Crystal record: Pb3HfZrTiO9 (P3m1)

This crystal was derived from Pb3Zr2TiO9 (P3m1) by replacing 50% of the Zr by Hf in an ordered pattern.

Method
Structure relaxed by PBEsol in the program VASP. Also run on that structure: the hybrid HSE06 (VASP). Relaxed separately: local-orbital PBE+U (SIESTA; U = 3.5 eV on Ti 3d).

Computing times, on virtual CPUs of a shared server
Method | k-points | One run
PBEsol (VASP) | 5×5×4 | not given
PBE+U (SIESTA) | 5×5×4 | 2.3 min on 4 CPUs
mBJ (VASP) | 5×5×4 | not given
HSE06 (VASP) | 3×3×2 | not given
One run is the wall time to compute the 15-atom cell from scratch, at fixed geometry with those k-points, plus any analysis of its bands, orbitals and charges, which differs between methods.

The HSE06 k-mesh misses a band edge, which was reached by a step of 0.34 eV along the PBEsol bands. Spin-orbit coupling is left out of the properties listed below, though the crystal holds Pb.

Properties
Property | Method and value
Band gap (eV) | PBEsol gives 2.75, HSE06 gives 4.08, PBE+U gives 2.79
Formation energy (eV/atom) | PBEsol gives −2.541
Volume per atom (Å³) | PBEsol gives 13.57, PBE+U gives 14.18
Harmonic-mean electron mass (m_e) | PBE+U gives 0.327

In PBEsol the gap is nearly direct; the valence edge is mainly O p and Pb s; the conduction edge is mainly Ti d. mBJ in the program VASP disagrees on the harmonic-mean electron mass, giving 1.984 m_e.

Stability
At 0 K, PBEsol finds no imaginary vibration at the zone centre, though the machine-learned potential SevenNet-0 finds it unstable against strain.

Structure
The crystal is trigonal (P3m1). Its primitive cell in POSCAR format:
Pb3HfZrTiO9
1.0
5.7409 0 0
-2.8705 4.9718 0
0 0 7.1334
O Ti Hf Zr Pb
9 1 1 1 3
Direct
0.5011 0.0022 0.4812
0.8394 0.6787 0.8199
0.1774 0.3549 0.1629
0.5011 0.4989 0.4812
0.8394 0.1606 0.8199
0.1774 0.8226 0.1629
0.9978 0.4989 0.4812
0.3213 0.1606 0.8199
0.6451 0.8226 0.1629
0.3333 0.6667 0.3535
0.6667 0.3333 0.6758
0 0 0.0224
0.3333 0.6667 0.8986
0.6667 0.3333 0.2188
0 0 0.5544